Relaxed structures: Sc4COCl4

Biaxial strain was applied to a sheet of Sc4COCl4 in its plane. Positive strain is tensile. Only the atoms relaxed in the strained cells.

A sheet of Sc4COCl4, +0.75% biaxial strain in its plane, relaxed in PBEsol (Quantum ESPRESSO):
10
Lattice="0 -5.8492 0 3.3746 0 0 0 0 18.7641" pbc="T T F"
Cl 1.687 -4.899 6.549
Cl 0 -1.919 6.533
Sc 0 -3.853 8.169
Sc 1.687 -1.022 8.199
C 1.687 -2.928 9.382
O 0 -0.003 9.382
Sc 1.687 -4.833 10.565
Sc 0 -2.002 10.595
Cl 0 -3.937 12.231
Cl 1.687 -0.956 12.215

A sheet of Sc4COCl4, +1.5% biaxial strain in its plane, relaxed in PBEsol (Quantum ESPRESSO):
10
Lattice="0 -5.8928 0 3.3998 0 0 0 0 18.7641" pbc="T T F"
Cl 0 -1.93 6.545
Cl 1.7 -4.937 6.565
Sc 0 -3.877 8.172
Sc 1.7 -1.032 8.205
C 1.7 -2.949 9.382
O 0 -0.003 9.382
Sc 1.7 -4.866 10.559
Sc 0 -2.022 10.592
Cl 0 -3.969 12.219
Cl 1.7 -0.962 12.199

A sheet of Sc4COCl4, +3% biaxial strain in its plane, relaxed in PBEsol (Quantum ESPRESSO):
10
Lattice="0 -5.9799 0 3.45 0 0 0 0 18.7641" pbc="T T F"
Cl 1.725 -5.013 6.596
Cl 0 -1.953 6.567
Sc 0 -3.924 8.177
Sc 1.725 -1.054 8.216
C 1.725 -2.993 9.382
O 0 -0.003 9.382
Sc 1.725 -4.932 10.548
Sc 0 -2.062 10.587
Cl 0 -4.033 12.197
Cl 1.725 -0.973 12.168
